Relaxed structures: Cu3TaS4

In Cu3TaS4, one S atom in 16 was replaced by As, Se or Sb. All runs used one cell of 32 atoms, in which the atoms and the lattice relaxed.

Cu3TaS4 (P-43m), relaxed in PBE (GPAW):
{"group": "P-43m", "cell": {"a": 5.567}, "sites": [["Cu", "3d", 0, 0, 0.5], ["S", "4e", 0.2408, 0.2408, 0.2408], ["Ta", "1a", 0, 0, 0]]}

As substituting for S in Cu3TaS4 (P-43m), 1 in 16, relaxed in PBE (GPAW):
{"group": "R3m", "cell": {"a": 15.799, "c": 9.639}, "sites": [["As", "3a", 0, 0, 0.2594], ["Cu", "9b", 0.0837, 0.1674, 0.1666], ["Cu", "9b", 0.1656, 0.0828, 0.832], ["Cu", "18c", 0.0008, 0.2499, 0.5], ["S", "9b", 0.0801, 0.1601, 0.9183], ["S", "9b", 0.1671, 0.3343, 0.5734], ["S", "9b", 0.1723, 0.0861, 0.5851], ["S", "18c", 0.0076, 0.2546, 0.2526], ["Ta", "3a", 0, 0, 0.0005], ["Ta", "9b", 0.1674, 0.3347, 0.3328]]}

Se substituting for S in Cu3TaS4 (P-43m), 1 in 16, relaxed in PBE (GPAW):
{"group": "R3m", "cell": {"a": 15.811, "c": 9.614}, "sites": [["Cu", "9b", 0.0851, 0.1702, 0.1636], ["Cu", "9b", 0.1661, 0.0831, 0.8335], ["Cu", "18c", 0.0008, 0.2498, 0.5], ["S", "9b", 0.0798, 0.1595, 0.919], ["S", "9b", 0.1669, 0.3338, 0.5745], ["S", "9b", 0.1723, 0.0862, 0.5858], ["S", "18c", 0.0075, 0.2548, 0.2523], ["Se", "3a", 0, 0, 0.2569], ["Ta", "3a", 0, 0, 0.0015], ["Ta", "9b", 0.1673, 0.3345, 0.333]]}

Sb substituting for S in Cu3TaS4 (P-43m), 1 in 16, spin-polarized, relaxed in PBE (GPAW):
{"group": "R3m", "cell": {"a": 15.86, "c": 9.637}, "sites": [["Cu", "9b", 0.0857, 0.1714, 0.1619], ["Cu", "9b", 0.1656, 0.0828, 0.8323], ["Cu", "18c", 0.0013, 0.2496, 0.4999], ["S", "9b", 0.0796, 0.1592, 0.917], ["S", "9b", 0.1671, 0.3343, 0.5734], ["S", "9b", 0.1721, 0.0861, 0.5853], ["S", "18c", 0.0087, 0.2561, 0.2518], ["Sb", "3a", 0, 0, 0.2822], ["Ta", "3a", 0, 0, 0.0005], ["Ta", "9b", 0.1677, 0.3355, 0.3327]]}
